Relaxed structures: In3Ga3WO12

Biaxial strain was applied to In3Ga3WO12 in the (0001) plane. Positive strain is tensile. Indices refer to the conventional cell of the ordered crystal (R3). The atoms and the rest of the lattice relaxed, so that the only stress is the imposed one.

In3Ga3WO12 (R3), relaxed in PBE (VASP):
{"group": "R3", "cell": {"a": 9.471, "c": 8.666}, "sites": [["Ga", "9b", 0.0134, 0.2187, 0.6483], ["In", "9b", 0.1189, 0.709, 0.0195], ["O", "9b", 0.0248, 0.2434, 0.404], ["O", "9b", 0.0456, 0.1848, 0.8691], ["O", "9b", 0.1437, 0.6771, 0.2738], ["O", "9b", 0.1678, 0.6729, 0.7887], ["W", "3a", 0, 0, 0.9894]]}

In3Ga3WO12 (R3), relaxed in r2SCAN+rVV10 (VASP):
{"group": "R3", "cell": {"a": 9.287, "c": 8.584}, "sites": [["Ga", "9b", 0.0168, 0.2247, 0.6464], ["In", "9b", 0.1174, 0.7046, 0.0211], ["O", "9b", 0.0237, 0.2397, 0.4017], ["O", "9b", 0.0367, 0.1856, 0.8701], ["O", "9b", 0.1451, 0.6775, 0.2761], ["O", "9b", 0.1674, 0.6754, 0.7883], ["W", "3a", 0, 0, 0.9891]]}

In3Ga3WO12 (R3), -2% biaxial strain in the (0001) plane, relaxed in PBE (VASP):
{"group": "R3", "cell": {"a": 9.281, "c": 8.846}, "sites": [["Ga", "9b", 0.0166, 0.2238, 0.6509], ["In", "9b", 0.1183, 0.7044, 0.0189], ["O", "9b", 0.0254, 0.2384, 0.3989], ["O", "9b", 0.0348, 0.1853, 0.8723], ["O", "9b", 0.1451, 0.6766, 0.2751], ["O", "9b", 0.1662, 0.6744, 0.7871], ["W", "3a", 0, 0, 0.9905]]}

In3Ga3WO12 (R3), -2% biaxial strain in the (0001) plane, relaxed in r2SCAN+rVV10 (VASP):
{"group": "R3", "cell": {"a": 9.101, "c": 8.741}, "sites": [["Ga", "9b", 0.023, 0.2366, 0.6429], ["In", "9b", 0.1143, 0.6982, 0.0224], ["O", "9b", 0.0148, 0.1823, 0.8756], ["O", "9b", 0.0211, 0.2336, 0.3964], ["O", "9b", 0.1481, 0.6783, 0.2774], ["O", "9b", 0.1676, 0.681, 0.7882], ["W", "3a", 0, 0, 0.9911]]}

In3Ga3WO12 (R3), -1% biaxial strain in the (0001) plane, relaxed in PBE (VASP):
{"group": "R3", "cell": {"a": 9.376, "c": 8.751}, "sites": [["Ga", "9b", 0.0148, 0.2209, 0.6495], ["In", "9b", 0.1187, 0.7065, 0.0193], ["O", "9b", 0.0253, 0.2409, 0.4017], ["O", "9b", 0.041, 0.1853, 0.8705], ["O", "9b", 0.1443, 0.6768, 0.2745], ["O", "9b", 0.1668, 0.6732, 0.7879], ["W", "3a", 0, 0, 0.9898]]}

In3Ga3WO12 (R3), -1% biaxial strain in the (0001) plane, relaxed in r2SCAN+rVV10 (VASP):
{"group": "R3", "cell": {"a": 9.193, "c": 8.662}, "sites": [["Ga", "9b", 0.0186, 0.2285, 0.6462], ["In", "9b", 0.1166, 0.7019, 0.0212], ["O", "9b", 0.0231, 0.2368, 0.3993], ["O", "9b", 0.0283, 0.1849, 0.8721], ["O", "9b", 0.146, 0.6774, 0.2768], ["O", "9b", 0.167, 0.6771, 0.7878], ["W", "3a", 0, 0, 0.9897]]}

In3Ga3WO12 (R3), +1% biaxial strain in the (0001) plane, relaxed in PBE (VASP):
{"group": "R3", "cell": {"a": 9.566, "c": 8.589}, "sites": [["Ga", "9b", 0.012, 0.2168, 0.6473], ["In", "9b", 0.1189, 0.7123, 0.0195], ["O", "9b", 0.0238, 0.246, 0.4063], ["O", "9b", 0.0495, 0.184, 0.868], ["O", "9b", 0.1431, 0.6774, 0.2729], ["O", "9b", 0.1692, 0.6734, 0.7896], ["W", "3a", 0, 0, 0.9893]]}

In3Ga3WO12 (R3), +1% biaxial strain in the (0001) plane, relaxed in r2SCAN+rVV10 (VASP):
{"group": "R3", "cell": {"a": 9.379, "c": 8.513}, "sites": [["Ga", "9b", 0.0145, 0.2211, 0.6463], ["In", "9b", 0.1179, 0.7074, 0.0209], ["O", "9b", 0.0238, 0.2423, 0.4037], ["O", "9b", 0.0428, 0.1855, 0.8687], ["O", "9b", 0.1442, 0.6774, 0.2753], ["O", "9b", 0.168, 0.6744, 0.7889], ["W", "3a", 0, 0, 0.9888]]}

In3Ga3WO12 (R3), +2% biaxial strain in the (0001) plane, relaxed in PBE (VASP):
{"group": "R3", "cell": {"a": 9.66, "c": 8.516}, "sites": [["Ga", "9b", 0.0107, 0.2151, 0.6465], ["In", "9b", 0.1191, 0.7176, 0.0189], ["O", "9b", 0.022, 0.2494, 0.4088], ["O", "9b", 0.054, 0.1833, 0.867], ["O", "9b", 0.1423, 0.6777, 0.2714], ["O", "9b", 0.17, 0.1619, 0.1243], ["W", "3a", 0, 0, 0.9896]]}

In3Ga3WO12 (R3), +2% biaxial strain in the (0001) plane, relaxed in r2SCAN+rVV10 (VASP):
{"group": "R3", "cell": {"a": 9.472, "c": 8.451}, "sites": [["Ga", "9b", 0.012, 0.2175, 0.6462], ["In", "9b", 0.1184, 0.7111, 0.0204], ["O", "9b", 0.0234, 0.2451, 0.4057], ["O", "9b", 0.0478, 0.1849, 0.8676], ["O", "9b", 0.1433, 0.6772, 0.2741], ["O", "9b", 0.1691, 0.6742, 0.7898], ["W", "3a", 0, 0, 0.9889]]}

In3Ga3WO12 (R3), +2% biaxial strain in the (0001) plane, other dimensions held, relaxed in PBE (VASP):
{"group": "R3", "cell": {"a": 9.66, "c": 8.666}, "sites": [["Ga", "9b", 0.0104, 0.2141, 0.648], ["In", "9b", 0.1198, 0.7165, 0.0182], ["O", "9b", 0.0231, 0.249, 0.4083], ["O", "9b", 0.0532, 0.1827, 0.8677], ["O", "9b", 0.143, 0.6773, 0.2711], ["O", "9b", 0.1697, 0.1634, 0.1235], ["W", "3a", 0, 0, 0.9896]]}

In3Ga3WO12 (R3), +2% biaxial strain in the (0001) plane, other dimensions held, relaxed in r2SCAN+rVV10 (VASP):
{"group": "R3", "cell": {"a": 9.472, "c": 8.586}, "sites": [["Ga", "9b", 0.012, 0.2169, 0.6476], ["In", "9b", 0.1189, 0.7106, 0.0196], ["O", "9b", 0.0241, 0.245, 0.4055], ["O", "9b", 0.0476, 0.1843, 0.868], ["O", "9b", 0.1437, 0.677, 0.2736], ["O", "9b", 0.1681, 0.6729, 0.7893], ["W", "3a", 0, 0, 0.9891]]}
